Relaxed structures: Ta6W

In Ta6W, every Ta atom was replaced by V or Zr. Each began in the structure of Ta6W, and the atoms and the lattice relaxed within its symmetry.

Ta6W (R-3), relaxed in PBEsol (GPAW):
{"group": "R-3", "cell": {"a": 12.199, "c": 2.828}, "sites": [["Ta", "18f", 0.0474, 0.8112, 0.6765], ["W", "3a", 0, 0, 0]]}

V6W (R-3), relaxed in PBEsol (GPAW):
{"group": "R-3", "cell": {"a": 11.168, "c": 2.615}, "sites": [["V", "18f", 0.0488, 0.8072, 0.6692], ["W", "3a", 0, 0, 0]]}

Zr6W (R-3), relaxed in PBEsol (GPAW):
{"group": "R-3", "cell": {"a": 12.908, "c": 3.052}, "sites": [["W", "3a", 0, 0, 0], ["Zr", "18f", 0.0441, 0.8184, 0.7207]]}

V6W (R-3), held on the lattice of Ta6W, relaxed in r2SCAN (VASP):
{"group": "R-3", "cell": {"a": 12.271, "c": 2.857}, "sites": [["V", "18f", 0.0514, 0.8183, 0.6758], ["W", "3a", 0, 0, 0]]}

V6W (R-3), held on the lattice of Ta6W, relaxed in PBEsol (GPAW):
{"group": "R-3", "cell": {"a": 12.199, "c": 2.828}, "sites": [["V", "18f", 0.0507, 0.8168, 0.6745], ["W", "3a", 0, 0, 0]]}
